Relaxed structures: InGa3PAs3

In InGa3PAs3, one Ga atom in 12 (next to 3 As and 1 P) was replaced by Be, Si or Pb. All runs used one cell of 32 atoms, in which the atoms and the lattice relaxed.

InGa3PAs3 (Pmm2), relaxed in r2SCAN:
{"group": "Pmm2", "cell": {"a": 4.046, "b": 8.08, "c": 5.738}, "sites": [["As", "1a", 0, 0, 0.7414], ["As", "2h", 0.5, 0.2411, 0.2397], ["Ga", "1c", 0.5, 0, 0.4946], ["Ga", "2g", 0, 0.2488, 0.9961], ["In", "1d", 0.5, 0.5, 0.5129], ["P", "1b", 0, 0.5, 0.7795]]}

InGa3PAs3 (Pmm2), relaxed in PBEsol:
{"group": "Pmm2", "cell": {"a": 4.037, "b": 8.061, "c": 5.723}, "sites": [["As", "1a", 0, 0, 0.7418], ["As", "2h", 0.5, 0.2414, 0.2397], ["Ga", "1c", 0.5, 0, 0.4949], ["Ga", "2g", 0, 0.2491, 0.9959], ["In", "1d", 0.5, 0.5, 0.5132], ["P", "1b", 0, 0.5, 0.7789]]}

InGa3PAs3 (Pmm2), relaxed in r2SCAN+SOC:
{"group": "Pmm2", "cell": {"a": 4.045, "b": 8.079, "c": 5.737}, "sites": [["As", "1a", 0, 0, 0.7415], ["As", "2h", 0.5, 0.2411, 0.2397], ["Ga", "1c", 0.5, 0, 0.4946], ["Ga", "2g", 0, 0.2488, 0.9961], ["In", "1d", 0.5, 0.5, 0.5129], ["P", "1b", 0, 0.5, 0.7794]]}

Be substituting for Ga (next to 3 As and 1 P) in InGa3PAs3 (Pmm2), 1 in 12, relaxed in r2SCAN:
32
Lattice="0 8.0288 5.7114 0 -8.0254 5.7065 8.0403 0.0017 5.7089" pbc="T T T"
Ga 1.969 -0.005 2.859
As 4.023 -0.009 4.225
As 0 -0.12 4.322
P 0 4.004 4.443
P 0 -3.897 4.536
Ga 0 -5.98 5.666
Be 0 -2.015 5.675
Ga 3.971 -1.998 5.712
Ga 0 1.954 5.66
Ga 4.021 1.995 5.685
Ga 0 6.029 5.687
As 1.879 -1.927 6.984
As 2.003 -6.091 7.086
As 6.017 -1.931 7.08
As 2.003 1.944 7.086
As 6.037 1.936 7.088
As 2.023 6.096 7.083
Ga 2.004 -0.038 8.503
In 2.008 -3.963 8.602
Ga 6.072 -0.004 8.568
In 6.032 4.064 8.604
In 6.072 -4.004 8.671
In 1.968 4.023 8.673
As 0 0.017 9.941
As 4.018 -0.008 9.934
P 4.016 -4.004 10.151
P 4.025 4.023 10.154
Ga 4.07 -1.996 11.421
Ga 4.02 1.996 11.394
As 6.161 -1.925 12.693
As 6.037 1.946 12.795
Ga 6.037 -0.036 14.212

Be substituting for Ga (next to 3 As and 1 P) in InGa3PAs3 (Pmm2), 1 in 12, relaxed in PBEsol:
32
Lattice="0 8.0058 5.6954 0 -8.0018 5.6897 8.0188 0.002 5.6926" pbc="T T T"
Ga 1.96 -0.006 2.855
As 4.013 -0.011 4.213
As 0 -0.132 4.321
P 0 3.99 4.427
P 0 -3.874 4.527
Ga 0 -5.956 5.648
Ga 0 1.948 5.642
Be 0 -2.009 5.655
Ga 3.956 -1.994 5.697
Ga 4.01 1.991 5.668
Ga 0 6.009 5.67
As 1.861 -1.923 6.956
As 1.997 -6.071 7.067
As 5.999 -1.927 7.06
As 1.997 1.942 7.068
As 6.022 1.932 7.07
As 2.02 6.077 7.063
Ga 1.998 -0.041 8.478
Ga 6.058 -0.004 8.548
In 6.058 -3.991 8.649
In 2.002 -3.948 8.576
In 6.017 4.056 8.579
In 1.961 4.013 8.652
As 0 0.02 9.914
As 4.006 -0.009 9.905
P 4.004 -3.991 10.117
P 4.015 4.012 10.12
Ga 4.063 -1.992 11.389
Ga 4.009 1.993 11.36
As 6.158 -1.921 12.649
As 6.022 1.944 12.761
Ga 6.021 -0.039 14.17

Be substituting for Ga (next to 3 As and 1 P) in InGa3PAs3 (Pmm2), 1 in 12, relaxed in r2SCAN+SOC:
32
Lattice="0 8.0266 5.7078 0 -8.0263 5.7073 8.0401 0.0002 5.7076" pbc="T T T"
Ga 1.968 -0.005 2.858
As 4.022 -0.011 4.224
As 0 -0.122 4.321
P 0 4.002 4.441
P 0 -3.899 4.536
Ga 0 -5.98 5.666
Be 0 -2.016 5.674
Ga 3.971 -1.999 5.711
Ga 0 1.954 5.657
Ga 4.02 1.994 5.684
Ga 0 6.027 5.684
As 1.879 -1.93 6.983
As 2.003 -6.093 7.086
As 6.017 -1.934 7.079
As 2.003 1.942 7.084
As 6.037 1.933 7.086
As 2.023 6.093 7.08
Ga 2.004 -0.04 8.501
In 2.008 -3.964 8.601
Ga 6.072 -0.005 8.566
In 6.032 4.062 8.601
In 6.072 -4.006 8.67
In 1.968 4.021 8.67
As 0 0.014 9.939
As 4.018 -0.011 9.932
P 4.015 -4.007 10.149
P 4.025 4.019 10.149
Ga 4.07 -1.999 11.419
Ga 4.02 1.994 11.391
As 6.161 -1.93 12.691
As 6.037 1.942 12.791
Ga 6.036 -0.04 14.208

Be substituting for Ga (next to 3 As and 1 P) in InGa3PAs3 (Pmm2), 1 in 12, relaxed in HSE06:
32
Lattice="0 8.0377 5.72 0 -8.0403 5.7237 8.0578 -0.0013 5.7219" pbc="T T T"
Ga 1.971 -0.007 2.868
As 4.032 -0.013 4.236
As 0 -0.13 4.338
P 0 4.005 4.442
P 0 -3.899 4.542
Ga 0 -5.983 5.684
Be 0 -2.022 5.692
Ga 3.976 -2.005 5.724
Ga 0 1.957 5.674
Ga 4.03 1.999 5.695
Ga 0 6.032 5.699
As 1.877 -1.941 6.998
As 2.008 -6.101 7.107
As 6.028 -1.944 7.098
As 2.008 1.948 7.104
As 6.05 1.938 7.105
As 2.029 6.095 7.096
Ga 2.008 -0.043 8.521
In 2.012 -3.971 8.624
Ga 6.087 -0.008 8.59
In 6.046 4.068 8.623
In 6.085 -4.012 8.697
In 1.972 4.027 8.695
As 0 0.012 9.966
As 4.026 -0.014 9.958
P 4.023 -4.017 10.168
P 4.034 4.022 10.166
Ga 4.082 -2.007 11.446
Ga 4.028 1.997 11.417
As 6.181 -1.942 12.72
As 6.05 1.947 12.826
Ga 6.05 -0.045 14.243

Si substituting for Ga (next to 3 As and 1 P) in InGa3PAs3 (Pmm2), 1 in 12, relaxed in r2SCAN:
32
Lattice="0 8.1147 5.7351 0 -8.1163 5.7374 8.0917 -0.0008 5.7362" pbc="T T T"
Ga 2.039 -0.023 2.84
As 4.062 -0.006 4.242
As 0 -0.039 4.284
P 0 -3.995 4.523
P 0 4.051 4.484
Ga 0 -6.088 5.736
Si 0 -2.023 5.702
Ga 4.04 -2.023 5.681
Ga 0 2.02 5.729
Ga 4.048 2.015 5.712
Ga 0 6.098 5.705
As 2.021 -6.171 7.126
As 1.972 -1.961 7.079
As 6.055 -1.961 7.104
As 6.071 1.945 7.125
As 2.02 1.968 7.121
As 2.037 6.155 7.103
Ga 1.994 0.013 8.567
Ga 6.053 -0.024 8.576
In 2.003 -4.073 8.68
In 6.063 -4.04 8.686
In 6.089 4.043 8.679
In 2.028 4.076 8.685
As 0 0.015 10.003
As 4.03 -0.007 9.978
P 4.038 -4.063 10.202
P 4.053 4.052 10.201
Ga 4.052 -2.024 11.417
Ga 4.044 2.014 11.448
As 6.12 -1.962 12.816
As 6.072 1.967 12.857
Ga 6.098 0.013 14.303

Si substituting for Ga (next to 3 As and 1 P) in InGa3PAs3 (Pmm2), 1 in 12, relaxed in PBEsol:
32
Lattice="0 8.0841 5.7261 0 -8.0861 5.729 8.077 -0.001 5.7276" pbc="T T T"
Ga 2.036 -0.025 2.837
As 4.055 -0.006 4.235
As 0 -0.042 4.275
P 0 -3.98 4.508
P 0 4.032 4.474
Ga 0 -6.057 5.732
Si 0 -2.016 5.698
Ga 4.03 -2.018 5.67
Ga 0 2.01 5.723
Ga 4.041 2.008 5.701
Ga 0 6.073 5.697
As 2.019 -6.145 7.116
As 1.973 -1.957 7.071
As 6.042 -1.957 7.09
As 6.058 1.94 7.115
As 2.018 1.965 7.11
As 2.035 6.128 7.089
Ga 1.99 0.014 8.555
Ga 6.041 -0.026 8.565
In 1.999 -4.058 8.67
In 6.051 -4.023 8.676
In 6.078 4.027 8.668
In 2.026 4.063 8.675
As 0 0.019 9.991
As 4.022 -0.007 9.963
P 4.03 -4.049 10.182
P 4.047 4.036 10.18
Ga 4.047 -2.019 11.397
Ga 4.036 2.007 11.429
As 6.104 -1.958 12.799
As 6.059 1.964 12.837
Ga 6.087 0.013 14.283

Si substituting for Ga (next to 3 As and 1 P) in InGa3PAs3 (Pmm2), 1 in 12, relaxed in r2SCAN+SOC:
32
Lattice="0 8.1161 5.7325 0 -8.1177 5.7348 8.0903 -0.0008 5.7337" pbc="T T T"
Ga 2.038 -0.022 2.839
As 4.061 -0.006 4.241
As 0 -0.038 4.283
P 0 -3.997 4.521
P 0 4.052 4.482
Ga 0 -6.09 5.733
Si 0 -2.024 5.698
Ga 4.039 -2.024 5.679
Ga 0 2.022 5.725
Ga 4.047 2.015 5.709
Ga 0 6.099 5.702
As 2.021 -6.172 7.123
As 1.971 -1.961 7.076
As 6.054 -1.961 7.102
As 6.07 1.945 7.122
As 2.02 1.969 7.118
As 2.036 6.156 7.101
Ga 1.994 0.013 8.563
Ga 6.052 -0.023 8.573
In 2.003 -4.073 8.675
In 6.063 -4.04 8.682
In 6.088 4.043 8.674
In 2.028 4.076 8.681
As 0 0.014 9.999
As 4.029 -0.007 9.974
P 4.038 -4.064 10.197
P 4.053 4.053 10.196
Ga 4.051 -2.025 11.412
Ga 4.043 2.014 11.443
As 6.119 -1.962 12.81
As 6.071 1.968 12.851
Ga 6.097 0.013 14.297

Si substituting for Ga (next to 3 As and 1 P) in InGa3PAs3 (Pmm2), 1 in 12, relaxed in HSE06:
32
Lattice="0 8.1357 5.7342 0 -8.1405 5.7408 8.1133 -0.0024 5.7375" pbc="T T T"
Ga 2.044 -0.022 2.845
As 4.073 -0.008 4.245
As 0 -0.041 4.291
P 0 -4.007 4.521
P 0 4.06 4.475
Ga 0 -6.106 5.735
Si 0 -2.032 5.705
Ga 4.05 -2.033 5.683
Ga 0 2.026 5.727
Ga 4.059 2.021 5.713
Ga 0 6.11 5.703
As 2.025 -6.187 7.132
As 1.974 -1.972 7.081
As 6.07 -1.971 7.111
As 2.024 1.977 7.125
As 6.088 1.951 7.128
As 2.043 6.167 7.108
Ga 1.998 0.011 8.568
Ga 6.07 -0.024 8.583
In 2.007 -4.085 8.681
In 6.08 -4.052 8.692
In 2.033 4.086 8.689
In 6.107 4.053 8.678
As 0 0.01 10.006
As 4.04 -0.01 9.983
P 4.048 -4.077 10.195
P 4.065 4.061 10.192
Ga 4.064 -2.035 11.42
Ga 4.054 2.018 11.451
As 6.14 -1.975 12.819
As 6.089 1.974 12.862
Ga 6.116 0.008 14.306

Pb substituting for Ga (next to 3 As and 1 P) in InGa3PAs3 (Pmm2), 1 in 12, relaxed in r2SCAN:
32
Lattice="0 8.1785 5.7806 0 -8.182 5.7856 8.1695 -0.0018 5.7831" pbc="T T T"
Ga 2.076 0.035 2.818
As 0 0.247 4.131
As 4.069 0.017 4.314
P 0 -4.325 4.372
P 0 4.122 4.509
Ga 0 -6.236 5.747
Pb 0 -2.015 5.747
Ga 4.153 -2.035 5.764
Ga 4.079 2.044 5.758
Ga 0 2.102 5.764
Ga 0 6.144 5.76
As 2.055 -6.196 7.142
As 6.115 1.984 7.14
As 6.163 -1.975 7.186
As 2.05 1.951 7.152
As 2.006 6.206 7.184
As 2.256 -1.985 7.318
Ga 6.093 0.034 8.601
In 6.092 -4.124 8.718
Ga 2.075 0.023 8.679
In 2.077 4.056 8.715
In 2.059 -4.138 8.789
In 6.111 4.043 8.787
As 0 -0.053 10.057
As 4.101 0.015 10.097
P 4.094 -4.095 10.311
P 4.075 4.085 10.309
Ga 4.017 -2.036 11.547
Ga 4.09 2.042 11.541
As 6.119 1.949 12.935
As 5.913 -1.987 13.101
Ga 6.094 0.021 14.462

Pb substituting for Ga (next to 3 As and 1 P) in InGa3PAs3 (Pmm2), 1 in 12, relaxed in PBEsol:
32
Lattice="0 8.1535 5.7679 0 -8.1556 5.7708 8.1533 -0.001 5.7694" pbc="T T T"
Ga 2.075 0.03 2.813
As 0 0.231 4.127
As 4.062 0.018 4.304
P 0 -4.292 4.364
P 0 4.108 4.495
Ga 0 -6.207 5.736
Pb 0 -2.008 5.745
Ga 4.145 -2.031 5.742
Ga 4.072 2.041 5.745
Ga 0 6.124 5.746
Ga 0 2.095 5.751
As 2.048 -6.174 7.127
As 2.046 1.949 7.135
As 6.105 1.981 7.125
As 6.148 -1.972 7.166
As 2.005 6.182 7.165
As 2.251 -1.979 7.297
Ga 6.078 0.029 8.582
In 6.08 -4.109 8.698
Ga 2.068 0.027 8.66
In 2.074 4.046 8.697
In 2.053 -4.125 8.77
In 6.101 4.029 8.769
As 0 -0.047 10.035
As 4.091 0.017 10.073
P 4.086 -4.082 10.28
P 4.067 4.072 10.279
Ga 4.008 -2.032 11.511
Ga 4.081 2.04 11.515
As 6.108 1.948 12.904
As 5.902 -1.98 13.066
Ga 6.086 0.026 14.429

Pb substituting for Ga (next to 3 As and 1 P) in InGa3PAs3 (Pmm2), 1 in 12, relaxed in r2SCAN+SOC:
32
Lattice="0 8.1775 5.7787 0 -8.1811 5.7838 8.166 -0.0018 5.7812" pbc="T T T"
Ga 2.075 0.034 2.818
As 0 0.244 4.132
As 4.068 0.017 4.312
P 0 -4.322 4.372
P 0 4.121 4.508
Ga 0 -6.234 5.747
Pb 0 -2.015 5.744
Ga 4.149 -2.035 5.762
Ga 4.078 2.044 5.756
Ga 0 2.102 5.762
Ga 0 6.143 5.758
As 2.053 -6.195 7.141
As 6.113 1.984 7.139
As 6.159 -1.975 7.184
As 2.05 1.952 7.15
As 2.007 6.204 7.182
As 2.25 -1.985 7.313
Ga 6.091 0.033 8.599
In 6.09 -4.124 8.715
Ga 2.073 0.023 8.675
In 2.076 4.056 8.713
In 2.057 -4.137 8.786
In 6.109 4.043 8.783
As 0 -0.053 10.055
As 4.098 0.015 10.093
P 4.092 -4.095 10.307
P 4.074 4.085 10.304
Ga 4.017 -2.036 11.543
Ga 4.088 2.042 11.537
As 6.116 1.95 12.931
As 5.916 -1.986 13.094
Ga 6.093 0.021 14.457

Pb substituting for Ga (next to 3 As and 1 P) in InGa3PAs3 (Pmm2), 1 in 12, relaxed in HSE06:
32
Lattice="0 8.1951 5.7847 0 -8.2004 5.7922 8.1788 -0.0026 5.7885" pbc="T T T"
Ga 2.078 0.037 2.822
As 0 0.258 4.136
As 4.075 0.013 4.322
P 0 -4.338 4.376
P 0 4.133 4.504
Pb 0 -2.019 5.739
Ga 0 -6.25 5.752
Ga 4.156 -2.044 5.774
Ga 0 2.114 5.766
Ga 4.083 2.05 5.763
Ga 0 6.154 5.765
As 6.122 1.991 7.149
As 2.057 -6.206 7.153
As 6.169 -1.986 7.199
As 2.051 1.959 7.161
As 2.009 6.212 7.196
As 2.25 -1.995 7.322
Ga 6.101 0.034 8.611
In 6.103 -4.138 8.73
Ga 2.077 0.018 8.686
In 2.076 4.06 8.726
In 2.061 -4.145 8.796
In 6.118 4.053 8.793
As 0 -0.056 10.07
As 4.104 0.01 10.11
P 4.097 -4.105 10.313
P 4.081 4.093 10.309
Ga 4.023 -2.047 11.563
Ga 4.095 2.048 11.551
As 6.128 1.956 12.95
As 5.929 -1.998 13.111
Ga 6.102 0.015 14.475
